Crystal record: Ru3Co2Al5 (P2/m)

The starting structure is that of RuAl (Pm-3m), with 2/5 of the Ru replaced by Co in one ordered arrangement.

The geometry is from PBE (VASP, 450 eV cutoff) under symmetry constraints. Single-point runs followed with r2SCAN+rVV10 (VASP). Values from the machine-learned potential SevenNet-0 follow a separate relaxation.

Computing times, on virtual CPUs of a shared server
Method | k-points | One run
PBE (VASP) | 5×12×5 | 3.8 min on 4 CPUs
r2SCAN+rVV10 (VASP) | 5×12×5 | 7.1 min on 16 CPUs
SevenNet-0 | n/a | under 1 s on 1 CPU
One run is the wall time to compute the 10-atom cell from scratch, at fixed geometry with those k-points, plus any analysis of its bands, orbitals and charges, which differs between methods.

The density of states is a broadened average over interpolated bands, and can be 20% or more from the value at the Fermi level itself. The properties listed below are for a state with no moment on Co. The k-mesh alone can make changes of about 3% in the density of states, so its trend here is hardly resolved.

data_Ru3Co2Al5
_symmetry_space_group_name_H-M 'P2/m'
_symmetry_Int_Tables_number 10
_cell_length_a 6.58
_cell_length_b 2.964
_cell_length_c 6.587
_cell_angle_alpha 90
_cell_angle_beta 90.05
_cell_angle_gamma 90
loop_
_atom_site_label
_atom_site_fract_x
_atom_site_fract_y
_atom_site_fract_z
Al1 0.1049 0 0.7991
Al2 0.3068 0 0.4041
Al3 0.5 0 0
Co1 0.5979 0.5 0.3036
Ru1 0.2059 0.5 0.1002
Ru2 0 0.5 0.5

Formation energy (eV/atom): PBE gives −0.630, SevenNet-0 gives −0.680
Volume per atom (Å³): PBE gives 12.85, SevenNet-0 gives 12.93
Bulk modulus (GPa): SevenNet-0 gives 184
Density of states at E_F (states/eV per atom): PBE gives 0.64, r2SCAN+rVV10 gives 0.57

It has no band gap in PBE, and the states at the Fermi level are mainly Ru d and Co d.

At 0 K, SevenNet-0 finds no imaginary vibration in a supercell of 20 atoms.